Relaxed structures: CdZnSnSe4

One point defect at a time was put into CdZnSnSe4: Sn vacancy; O interstitial. The perfect cell has 35 atoms. Its lattice was held, and the atoms relaxed.

CdZnSnSe4 (I-4), relaxed in r2SCAN:
{"group": "I-4", "cell": {"a": 5.841, "c": 11.276}, "sites": [["Cd", "2a", 0, 0, 0], ["Se", "8g", 0.2321, 0.2506, 0.6411], ["Sn", "2b", 0, 0, 0.5], ["Zn", "2c", 0, 0.5, 0.25]]}

CdZnSnSe4 (I-4), relaxed in r2SCAN+D3(BJ)-ATM:
{"group": "I-4", "cell": {"a": 5.803, "c": 11.206}, "sites": [["Cd", "2a", 0, 0, 0], ["Se", "8g", 0.2302, 0.2532, 0.6422], ["Sn", "2b", 0, 0, 0.5], ["Zn", "2c", 0, 0.5, 0.25]]}

A neutral Sn vacancy in CdZnSnSe4 (I-4), 35-atom cell, relaxed in r2SCAN:
34
Lattice="2.9207 8.7622 -5.6379 8.7622 -2.9207 -5.6379 -8.7622 2.9207 -5.6379" pbc="T T T"
Zn 0.165 8.854 -14.098
Se 1.785 7.239 -13.081
Se 7.449 7.252 -12.821
Se 4.334 4.354 -12.747
Sn -2.81 8.884 -11.437
Cd 0.101 6.018 -11.323
Sn 2.88 2.895 -11.216
Cd 5.951 5.799 -11.169
Se 4.31 7.561 -10.053
Se -4.488 10.004 -9.873
Se -1.369 1.656 -9.758
Se -1.498 7.468 -9.757
Se 1.415 4.366 -9.707
Se 7.472 4.294 -9.63
Se 4.079 1.457 -9.47
Zn 2.836 6.047 -8.652
Zn -2.915 5.857 -8.455
Zn 2.76 -0.367 -8.398
Se 4.533 4.609 -7.475
Se -4.306 1.601 -7.263
Se -7.169 4.448 -7.287
Se 1.288 7.438 -7.35
Se 7.268 1.616 -7.249
Se -1.45 4.398 -7.133
Se 0.571 -0.183 -6.406
Sn 5.916 0.095 -5.729
Sn 0.06 5.885 -5.724
Cd 3.325 3.413 -5.511
Cd -2.862 2.927 -5.298
Se 4.368 1.433 -4.166
Se 1.425 4.456 -4.115
Se -1.47 1.296 -3.961
Zn -0.133 2.866 -2.898
Cd -0.001 0.073 -0.137

A neutral Sn vacancy in CdZnSnSe4 (I-4), 35-atom cell, relaxed in PBEsol:
34
Lattice="2.8791 8.6374 -5.569 8.6374 -2.8791 -5.569 -8.6374 2.8791 -5.569" pbc="T T T"
Zn 0.169 8.718 -13.943
Se 1.813 7.101 -12.977
Se 7.381 7.106 -12.755
Se 4.266 4.319 -12.62
Sn -2.773 8.757 -11.298
Cd 0.11 5.929 -11.227
Sn 2.851 2.846 -11.055
Cd 5.902 5.722 -11.068
Se 4.311 7.489 -9.916
Se -4.496 9.801 -9.73
Se -1.307 1.657 -9.617
Se 1.355 4.31 -9.564
Se -1.422 7.373 -9.612
Se 7.321 4.213 -9.478
Se 3.996 1.389 -9.283
Zn 2.798 5.996 -8.555
Zn -2.856 5.757 -8.352
Zn 2.581 -0.379 -8.173
Se 4.464 4.506 -7.421
Se 1.228 7.432 -7.333
Se -4.247 1.616 -7.207
Se 7.135 1.635 -7.222
Se -7.033 4.347 -7.227
Se -1.427 4.268 -7.04
Se 0.57 -0.117 -6.323
Sn 5.822 0.09 -5.673
Sn 0.069 5.823 -5.674
Cd 3.291 3.398 -5.406
Cd -2.868 2.865 -5.198
Se 4.263 1.391 -4.082
Se 1.429 4.453 -3.986
Se -1.399 1.22 -3.934
Zn -0.107 2.834 -2.848
Cd 0.005 0.062 -0.132

A neutral Sn vacancy in CdZnSnSe4 (I-4), 35-atom cell, relaxed in r2SCAN+D3(BJ)-ATM:
34
Lattice="2.9014 8.7043 -5.6031 8.7043 -2.9014 -5.6031 -8.7043 2.9014 -5.6031" pbc="T T T"
Zn 0.168 8.82 -14.009
Se 1.797 7.215 -13.006
Se 7.412 7.184 -12.763
Se 4.299 4.332 -12.662
Sn -2.793 8.829 -11.37
Cd 0.108 5.98 -11.268
Sn 2.858 2.867 -11.131
Cd 5.927 5.758 -11.094
Se 4.311 7.547 -9.987
Se -4.484 9.903 -9.805
Se -1.333 1.666 -9.689
Se -1.476 7.422 -9.696
Se 1.391 4.34 -9.633
Se 7.429 4.26 -9.55
Se 4.017 1.426 -9.368
Zn 2.82 6.03 -8.611
Zn -2.899 5.815 -8.405
Zn 2.664 -0.38 -8.269
Se 4.513 4.578 -7.461
Se 1.262 7.411 -7.32
Se -4.294 1.62 -7.231
Se 7.22 1.608 -7.23
Se -7.103 4.397 -7.249
Se -1.45 4.351 -7.078
Se 0.599 -0.134 -6.378
Sn 5.882 0.088 -5.703
Sn 0.066 5.843 -5.69
Cd 3.299 3.377 -5.515
Cd -2.872 2.908 -5.236
Se 4.326 1.414 -4.146
Se 1.434 4.421 -4.082
Se -1.451 1.255 -3.96
Zn -0.121 2.827 -2.891
Cd 0.002 0.061 -0.13

A neutral O interstitial in CdZnSnSe4 (I-4), 35-atom cell, relaxed in r2SCAN:
36
Lattice="2.9207 8.7622 -5.6379 8.7622 -2.9207 -5.6379 -8.7622 2.9207 -5.6379" pbc="T T T"
Zn 0.259 8.694 -13.9
Se 4.339 4.413 -12.81
Se -1.454 10.148 -12.826
Se 1.669 7.123 -12.683
Sn 2.944 2.969 -11.251
Sn -2.874 8.714 -11.266
Cd 0.065 0.001 -11.24
Cd 5.943 5.907 -11.245
Sn 2.95 8.708 -11.163
Cd -0.001 5.77 -11.127
Se 4.327 1.533 -9.679
Se -4.433 9.998 -9.72
Se 1.51 4.251 -9.577
Se 7.45 4.417 -9.647
Se -1.436 7.39 -9.623
Se 4.477 7.415 -9.593
Se -1.149 1.5 -9.382
Zn 2.733 0.015 -8.565
Zn -2.916 5.839 -8.421
Zn 2.975 5.858 -8.396
Se 4.328 -1.386 -7.405
Se 7.256 1.589 -7.288
Se 1.252 1.452 -7.199
Se 4.521 4.333 -7.22
Se -7.186 4.425 -7.193
Se -1.35 4.4 -7.164
Se 1.4 7.334 -7.201
Sn 5.626 0.202 -5.935
Cd -2.902 2.913 -5.584
Cd 2.879 2.953 -5.645
Sn 0.027 5.891 -5.607
O 6.473 -1.428 -5.203
Se 4.371 1.369 -4.061
Se -1.459 1.338 -3.984
Se 1.47 4.491 -4.028
Zn -0.001 2.928 -2.805

A neutral O interstitial in CdZnSnSe4 (I-4), 35-atom cell, relaxed in PBEsol:
36
Lattice="2.8791 8.6374 -5.569 8.6374 -2.8791 -5.569 -8.6374 2.8791 -5.569" pbc="T T T"
Zn 0.276 8.588 -13.713
Se 4.258 4.393 -12.691
Se -1.459 10.041 -12.706
Se 1.674 6.967 -12.567
Cd 0.069 0.012 -11.112
Sn 2.897 2.93 -11.112
Cd 5.852 5.823 -11.107
Sn -2.842 8.582 -11.126
Cd -0.008 5.684 -11
Sn 2.898 8.576 -11.02
Se -4.43 9.827 -9.567
Se 4.299 1.529 -9.518
Se 7.317 4.357 -9.486
Se -1.373 7.306 -9.467
Se 1.439 4.168 -9.42
Se 4.458 7.333 -9.434
Se -1.063 1.521 -9.214
Zn 2.684 0.006 -8.465
Zn -2.875 5.747 -8.318
Zn 2.929 5.775 -8.293
Se 4.289 -1.414 -7.349
Se 7.125 1.63 -7.252
Se 1.195 1.466 -7.152
Se 4.472 4.22 -7.174
Se -7.057 4.323 -7.151
Se 1.356 7.275 -7.151
Se -1.306 4.285 -7.114
Sn 5.549 0.202 -5.866
Cd 2.835 2.909 -5.577
Cd -2.866 2.872 -5.514
Sn 0.023 5.81 -5.538
O 6.455 -1.411 -5.15
Se 4.263 1.32 -3.973
Se -1.495 1.293 -3.893
Se 1.488 4.446 -3.941
Zn -0.013 2.89 -2.77

A neutral O interstitial in CdZnSnSe4 (I-4), 35-atom cell, relaxed in r2SCAN+D3(BJ)-ATM:
36
Lattice="2.9014 8.7043 -5.6031 8.7043 -2.9014 -5.6031 -8.7043 2.9014 -5.6031" pbc="T T T"
Zn 0.259 8.65 -13.808
Se -1.46 10.1 -12.755
Se 4.303 4.394 -12.745
Se 1.666 7.063 -12.616
Cd 0.054 0.013 -11.183
Sn 2.923 2.952 -11.181
Cd 5.902 5.865 -11.177
Sn -2.862 8.66 -11.195
Cd -0.007 5.731 -11.061
Sn 2.927 8.646 -11.089
Se -4.431 9.928 -9.654
Se 4.309 1.536 -9.603
Se 7.392 4.386 -9.573
Se -1.417 7.354 -9.553
Se 1.484 4.214 -9.507
Se 4.462 7.373 -9.52
Se -1.123 1.515 -9.306
Zn 2.705 0.017 -8.516
Zn -2.893 5.794 -8.369
Zn 2.954 5.816 -8.343
Se 4.302 -1.393 -7.376
Se 7.197 1.593 -7.261
Se 1.232 1.456 -7.156
Se 4.501 4.288 -7.185
Se -7.122 4.382 -7.164
Se 1.375 7.296 -7.173
Se -1.329 4.356 -7.125
Sn 5.592 0.192 -5.907
Cd 2.867 2.927 -5.602
Sn 0.029 5.853 -5.568
Cd -2.885 2.896 -5.544
O 6.469 -1.428 -5.191
Se 4.34 1.334 -4.022
Se 1.478 4.47 -3.988
Se -1.466 1.318 -3.944
Zn 0 2.908 -2.789

A neutral O interstitial in CdZnSnSe4 (I-4), 35-atom cell, relaxed in HSE06:
36
Lattice="2.9281 8.7844 -5.6705 8.7844 -2.9281 -5.6705 -8.7844 2.9281 -5.6705" pbc="T T T"
Zn 0.252 8.692 -13.991
Se 4.344 4.422 -12.864
Se -1.456 10.158 -12.889
Se 1.681 7.146 -12.742
Sn 2.953 2.971 -11.316
Cd 5.955 5.928 -11.311
Sn -2.87 8.727 -11.335
Cd 0.009 5.784 -11.194
Sn 2.96 8.736 -11.234
Se 4.339 1.534 -9.757
Se -4.412 10.004 -9.778
Se 1.523 4.257 -9.651
Se 7.459 4.413 -9.727
Se -1.438 7.406 -9.697
Se 4.481 7.442 -9.668
Se -1.159 1.476 -9.461
Zn 2.753 0.015 -8.607
Zn -2.928 5.862 -8.47
Zn 2.984 5.876 -8.45
Se 4.35 -1.374 -7.421
Se 7.27 1.591 -7.31
Se 1.255 1.449 -7.232
Se -7.208 4.439 -7.212
Se -1.356 4.42 -7.198
Se 4.535 4.354 -7.248
Se 1.411 7.348 -7.217
Sn 5.633 0.224 -5.958
Cd 2.873 2.976 -5.689
Cd -8.691 2.901 -5.614
Cd -2.908 2.916 -5.625
Sn 0.022 5.904 -5.646
O 6.458 -1.386 -5.191
Se 4.369 1.398 -4.108
Se 1.456 4.506 -4.07
Se -1.457 1.339 -4.029
Zn -0.006 2.933 -2.818
